Relaxed structures: C2N2S

Biaxial strain was applied to C2N2S in the (100) plane. Positive strain is tensile. The atoms and the rest of the lattice relaxed, so that the only stress is the imposed one.

C2N2S (Pbca), relaxed in r2SCAN+D3(BJ):
{"group": "Pbca", "cell": {"a": 6.563, "b": 12.251, "c": 8.427}, "sites": [["C", "8c", 0.1064, 0.6116, 0.9026], ["C", "8c", 0.2453, 0.6348, 0.1766], ["N", "8c", 0.0473, 0.1038, 0.6637], ["N", "8c", 0.1877, 0.6428, 0.3058], ["S", "8c", 0.1623, 0.1228, 0.9899]]}

C2N2S (Pbca), relaxed in rVV10:
{"group": "Pbca", "cell": {"a": 6.596, "b": 12.223, "c": 8.373}, "sites": [["C", "8c", 0.1078, 0.6111, 0.9014], ["C", "8c", 0.2466, 0.6349, 0.1793], ["N", "8c", 0.0461, 0.1032, 0.6663], ["N", "8c", 0.1874, 0.6434, 0.31], ["S", "8c", 0.1596, 0.1225, 0.9898]]}

C2N2S (Pbca), relaxed in r2SCAN+D3(BJ)-ATM:
{"group": "Pbca", "cell": {"a": 6.583, "b": 12.307, "c": 8.442}, "sites": [["C", "8c", 0.1063, 0.6116, 0.9025], ["C", "8c", 0.2441, 0.6347, 0.1763], ["N", "8c", 0.0466, 0.1038, 0.664], ["N", "8c", 0.1864, 0.6428, 0.3052], ["S", "8c", 0.1633, 0.1227, 0.9901]]}

C2N2S (Pbca), +1% biaxial strain in the (100) plane, relaxed in r2SCAN+D3(BJ):
{"group": "Pbca", "cell": {"a": 6.513, "b": 12.371, "c": 8.513}, "sites": [["C", "8c", 0.1035, 0.6124, 0.903], ["C", "8c", 0.2437, 0.6346, 0.1747], ["N", "8c", 0.051, 0.1048, 0.6632], ["N", "8c", 0.1863, 0.6424, 0.3028], ["S", "8c", 0.1635, 0.1232, 0.9897]]}

C2N2S (Pbca), +1% biaxial strain in the (100) plane, relaxed in rVV10:
{"group": "Pbca", "cell": {"a": 6.541, "b": 12.345, "c": 8.457}, "sites": [["C", "8c", 0.1067, 0.6116, 0.9016], ["C", "8c", 0.2467, 0.635, 0.1773], ["N", "8c", 0.0481, 0.1036, 0.666], ["N", "8c", 0.1876, 0.6432, 0.3069], ["S", "8c", 0.159, 0.1229, 0.9896]]}

C2N2S (Pbca), +1% biaxial strain in the (100) plane, relaxed in r2SCAN+D3(BJ)-ATM:
{"group": "Pbca", "cell": {"a": 6.536, "b": 12.43, "c": 8.527}, "sites": [["C", "8c", 0.104, 0.6122, 0.9028], ["C", "8c", 0.2425, 0.6347, 0.1745], ["N", "8c", 0.0496, 0.1046, 0.6638], ["N", "8c", 0.1849, 0.6425, 0.3022], ["S", "8c", 0.1643, 0.1232, 0.99]]}

C2N2S (Pbca), +2% biaxial strain in the (100) plane, relaxed in r2SCAN+D3(BJ):
{"group": "Pbca", "cell": {"a": 6.472, "b": 12.493, "c": 8.598}, "sites": [["C", "8c", 0.1026, 0.6128, 0.9032], ["C", "8c", 0.2432, 0.6347, 0.1729], ["N", "8c", 0.0523, 0.1052, 0.6631], ["N", "8c", 0.1859, 0.6423, 0.2999], ["S", "8c", 0.1634, 0.1237, 0.9897]]}

C2N2S (Pbca), +2% biaxial strain in the (100) plane, relaxed in rVV10:
{"group": "Pbca", "cell": {"a": 6.497, "b": 12.467, "c": 8.541}, "sites": [["C", "8c", 0.1055, 0.6121, 0.9017], ["C", "8c", 0.246, 0.6351, 0.1755], ["N", "8c", 0.0497, 0.104, 0.666], ["N", "8c", 0.1869, 0.6432, 0.3039], ["S", "8c", 0.1589, 0.1233, 0.9895]]}

C2N2S (Pbca), +2% biaxial strain in the (100) plane, relaxed in r2SCAN+D3(BJ)-ATM:
{"group": "Pbca", "cell": {"a": 6.496, "b": 12.553, "c": 8.612}, "sites": [["C", "8c", 0.103, 0.6127, 0.903], ["C", "8c", 0.2418, 0.6348, 0.1727], ["N", "8c", 0.0509, 0.105, 0.6637], ["N", "8c", 0.1843, 0.6424, 0.2993], ["S", "8c", 0.1644, 0.1236, 0.9901]]}

C2N2S (Pbca), +3% biaxial strain in the (100) plane, relaxed in r2SCAN+D3(BJ):
{"group": "Pbca", "cell": {"a": 6.439, "b": 12.616, "c": 8.682}, "sites": [["C", "8c", 0.1018, 0.6132, 0.9033], ["C", "8c", 0.2423, 0.6348, 0.1712], ["N", "8c", 0.0533, 0.1056, 0.6631], ["N", "8c", 0.185, 0.6423, 0.297], ["S", "8c", 0.1635, 0.1241, 0.9898]]}

C2N2S (Pbca), +3% biaxial strain in the (100) plane, relaxed in rVV10:
{"group": "Pbca", "cell": {"a": 6.458, "b": 12.589, "c": 8.625}, "sites": [["C", "8c", 0.1046, 0.6125, 0.9017], ["C", "8c", 0.2452, 0.6352, 0.1736], ["N", "8c", 0.0508, 0.1043, 0.6661], ["N", "8c", 0.186, 0.6432, 0.3009], ["S", "8c", 0.1589, 0.1237, 0.9895]]}

C2N2S (Pbca), +3% biaxial strain in the (100) plane, relaxed in r2SCAN+D3(BJ)-ATM:
{"group": "Pbca", "cell": {"a": 6.463, "b": 12.676, "c": 8.696}, "sites": [["C", "8c", 0.1021, 0.6131, 0.9031], ["C", "8c", 0.2408, 0.6349, 0.171], ["N", "8c", 0.0519, 0.1054, 0.6638], ["N", "8c", 0.1833, 0.6424, 0.2965], ["S", "8c", 0.1645, 0.124, 0.9902]]}

C2N2S (Pbca), +3% biaxial strain in the (100) plane, other dimensions held, relaxed in r2SCAN+D3(BJ):
{"group": "Pbca", "cell": {"a": 6.563, "b": 12.616, "c": 8.682}, "sites": [["C", "8c", 0.1059, 0.6122, 0.9017], ["C", "8c", 0.238, 0.6352, 0.1712], ["N", "8c", 0.0447, 0.1042, 0.6666], ["N", "8c", 0.1793, 0.6433, 0.2963], ["S", "8c", 0.1657, 0.1236, 0.991]]}

C2N2S (Pbca), +3% biaxial strain in the (100) plane, other dimensions held, relaxed in rVV10:
{"group": "Pbca", "cell": {"a": 6.595, "b": 12.589, "c": 8.625}, "sites": [["C", "8c", 0.1093, 0.6114, 0.8997], ["C", "8c", 0.2401, 0.6356, 0.1735], ["N", "8c", 0.0411, 0.1029, 0.6704], ["N", "8c", 0.1792, 0.6442, 0.2998], ["S", "8c", 0.1614, 0.1232, 0.9909]]}

C2N2S (Pbca), +3% biaxial strain in the (100) plane, other dimensions held, relaxed in r2SCAN+D3(BJ)-ATM:
{"group": "Pbca", "cell": {"a": 6.584, "b": 12.676, "c": 8.696}, "sites": [["C", "8c", 0.1062, 0.6121, 0.9015], ["C", "8c", 0.2366, 0.6353, 0.1709], ["N", "8c", 0.0434, 0.104, 0.6673], ["N", "8c", 0.1775, 0.6434, 0.2957], ["S", "8c", 0.1667, 0.1235, 0.9913]]}
